Relaxed structures: ZnSnF6

Biaxial strain was applied to ZnSnF6 in the (0001) plane. Positive strain is tensile. The atoms and the rest of the lattice relaxed, so that the only stress is the imposed one.

ZnSnF6 (R-3), -3% biaxial strain in the (0001) plane, relaxed in r2SCAN:
{"group": "R-3", "cell": {"a": 4.985, "c": 14.204}, "sites": [["F", "18f", 0.0026, 0.358, 0.2484], ["Sn", "3b", 0, 0, 0.5], ["Zn", "3a", 0, 0, 0]]}

ZnSnF6 (R-3), -3% biaxial strain in the (0001) plane, relaxed in PBEsol:
{"group": "R-3", "cell": {"a": 5.074, "c": 14.133}, "sites": [["F", "18f", 0.0025, 0.6368, 0.2487], ["Sn", "3b", 0, 0, 0.5], ["Zn", "3a", 0, 0, 0]]}

ZnSnF6 (R-3), -1.5% biaxial strain in the (0001) plane, relaxed in r2SCAN:
{"group": "R-3", "cell": {"a": 5.062, "c": 14.065}, "sites": [["F", "18f", 0.0032, 0.3653, 0.2486], ["Sn", "3b", 0, 0, 0.5], ["Zn", "3a", 0, 0, 0]]}

ZnSnF6 (R-3), -1.5% biaxial strain in the (0001) plane, relaxed in PBEsol:
{"group": "R-3", "cell": {"a": 5.153, "c": 14.004}, "sites": [["F", "18f", 0.003, 0.3738, 0.2489], ["Sn", "3b", 0, 0, 0.5], ["Zn", "3a", 0, 0, 0]]}

ZnSnF6 (R-3), +1.5% biaxial strain in the (0001) plane, relaxed in r2SCAN:
{"group": "R-3", "cell": {"a": 5.216, "c": 13.817}, "sites": [["F", "18f", 0.0042, 0.6226, 0.249], ["Sn", "3b", 0, 0, 0.5], ["Zn", "3a", 0, 0, 0]]}

ZnSnF6 (R-3), +1.5% biaxial strain in the (0001) plane, relaxed in PBEsol:
{"group": "R-3", "cell": {"a": 5.31, "c": 13.771}, "sites": [["F", "18f", 0.0039, 0.3917, 0.2493], ["Sn", "3b", 0, 0, 0.5], ["Zn", "3a", 0, 0, 0]]}

ZnSnF6 (R-3), +3% biaxial strain in the (0001) plane, relaxed in r2SCAN (doubtful: two programs disagree under PBEsol):
{"group": "R-3", "cell": {"a": 5.293, "c": 13.709}, "sites": [["F", "18f", 0.0046, 0.6138, 0.2492], ["Sn", "3b", 0, 0, 0.5], ["Zn", "3a", 0, 0, 0]]}

ZnSnF6 (R-3), +3% biaxial strain in the (0001) plane, relaxed in PBEsol (doubtful: two programs disagree under PBEsol):
{"group": "R-3", "cell": {"a": 5.388, "c": 13.668}, "sites": [["F", "18f", 0.0044, 0.6028, 0.2495], ["Sn", "3b", 0, 0, 0.5], ["Zn", "3a", 0, 0, 0]]}

ZnSnF6 (R-3), +3% biaxial strain in the (0001) plane, other dimensions held, relaxed in r2SCAN:
{"group": "R-3", "cell": {"a": 5.293, "c": 13.938}, "sites": [["F", "18f", 0.004, 0.6086, 0.2488], ["Sn", "3b", 0, 0, 0.5], ["Zn", "3a", 0, 0, 0]]}

ZnSnF6 (R-3), +3% biaxial strain in the (0001) plane, other dimensions held, relaxed in PBEsol:
{"group": "R-3", "cell": {"a": 5.388, "c": 13.885}, "sites": [["F", "18f", 0.0037, 0.5971, 0.2491], ["Sn", "3b", 0, 0, 0.5], ["Zn", "3a", 0, 0, 0]]}
